Relaxed structures: CoFe7B4

Hydrostatic pressure was applied to CoFe7B4. The atoms and the lattice relaxed at each pressure.

CoFe7B4 (Amm2), at 3 GPa, spin-polarized, relaxed in PBEsol (VASP):
{"group": "Amm2", "cell": {"a": 7.002, "b": 4.133, "c": 7.033}, "sites": [["B", "8f", 0.2505, 0.2468, 0.0004], ["Co", "2b", 0.5, 0, 0.0847], ["Fe", "2a", 0, 0, 0.5844], ["Fe", "2a", 0, 0, 0.9143], ["Fe", "2b", 0.5, 0, 0.4143], ["Fe", "4c", 0.165, 0, 0.2513], ["Fe", "4c", 0.3357, 0, 0.7491]]}

CoFe7B4 (Amm2), at 6 GPa, spin-polarized, relaxed in PBEsol (VASP):
{"group": "Amm2", "cell": {"a": 6.979, "b": 4.114, "c": 7.011}, "sites": [["B", "8f", 0.2504, 0.2471, 0.0004], ["Co", "2b", 0.5, 0, 0.085], ["Fe", "2a", 0, 0, 0.5848], ["Fe", "2a", 0, 0, 0.9139], ["Fe", "2b", 0.5, 0, 0.414], ["Fe", "4c", 0.1646, 0, 0.2512], ["Fe", "4c", 0.3361, 0, 0.7492]]}

CoFe7B4 (Amm2), at 9 GPa, spin-polarized, relaxed in PBEsol (VASP):
{"group": "Amm2", "cell": {"a": 6.958, "b": 4.095, "c": 6.991}, "sites": [["B", "8f", 0.2504, 0.2473, 0.0004], ["Co", "2b", 0.5, 0, 0.0852], ["Fe", "2a", 0, 0, 0.5851], ["Fe", "2a", 0, 0, 0.9135], ["Fe", "2b", 0.5, 0, 0.4136], ["Fe", "4c", 0.1642, 0, 0.2511], ["Fe", "4c", 0.3364, 0, 0.7493]]}

CoFe7B4 (Amm2), at 12 GPa, spin-polarized, relaxed in PBEsol (VASP):
{"group": "Amm2", "cell": {"a": 6.936, "b": 4.078, "c": 6.972}, "sites": [["B", "8f", 0.2503, 0.2475, 0.0004], ["Co", "2b", 0.5, 0, 0.0855], ["Fe", "2a", 0, 0, 0.5855], ["Fe", "2a", 0, 0, 0.9131], ["Fe", "2b", 0.5, 0, 0.4133], ["Fe", "4c", 0.1639, 0, 0.2511], ["Fe", "4c", 0.3368, 0, 0.7493]]}
